Computed properties of Zr4Ga3Al (Pmm2)

The starting structure is a calculated one from the Alexandria database (agm003554388).

Our DFT code relaxed the cell in r2SCAN, with our DFT code's soft PAW datasets, plane waves to 500 eV, Gaussian smearing of 0.1 eV. A copy was also relaxed with the hybrid HSE06 (our DFT code) and PBEsol (our DFT code).

Computing times, on virtual CPUs of a shared AMD EPYC server
Method | k-points | One run
r2SCAN (our DFT code) | 9×9×4 | 74 s on 1 CPU
PBEsol (our DFT code) | 9×9×4 | 60 s on 1 CPU
MS-B86bl (VASP) | 9×9×4 | not given
r2SCAN+SOC (our DFT code) | 9×9×4 | 92 s on 2 CPUs
HSE06 (our DFT code) | 7×7×3 | 58 s on 4 CPUs
One run is the wall time to compute the 8-atom cell from scratch, at fixed geometry with those k-points, plus any analysis of its bands, orbitals and charges, which differs between methods.

HSE06 tends to make a metal's bands too wide and its moments too large, so a GGA is often nearer to measurement. The density of states is a broadened average over interpolated bands, and can be 20% or more from the value at the Fermi level itself.

The crystal is orthorhombic (Pmm2). Its primitive cell in JSON:
{"lattice_angstrom": [[3.843, 0.0, 0.0], [0.0, 3.9445, 0.0], [0.0, 0.0, 10.2625]], "species": ["Al", "Ga", "Ga", "Ga", "Zr", "Zr", "Zr", "Zr"], "fractional": [[0.5, 0.5, 0.9329], [0.0, 0.0, 0.2756], [0.0, 0.5, 0.7733], [0.5, 0.0, 0.4358], [0.0, 0.0, 0.9994], [0.0, 0.5, 0.4973], [0.5, 0.0, 0.7107], [0.5, 0.5, 0.2128]]}

Property | Method and value
Formation energy (eV/atom) | r2SCAN gives −0.674, HSE06 gives −0.671, PBEsol gives −0.621
Volume per atom (Å³) | r2SCAN gives 19.45, HSE06 gives 19.40, PBEsol gives 18.97
Bulk modulus (GPa) | r2SCAN gives 119, HSE06 gives 120, PBEsol gives 120
Density of states at E_F (states/eV per atom) | r2SCAN gives 0.59, HSE06 gives 0.49, PBEsol gives 0.65
Shear modulus (GPa) | r2SCAN gives 72, HSE06 gives 74, PBEsol gives 67

It has no band gap in r2SCAN, and the states at the Fermi level are mainly Zr d. It has none in HSE06 either.

At 0 K, PBEsol finds no imaginary vibration at the zone centre.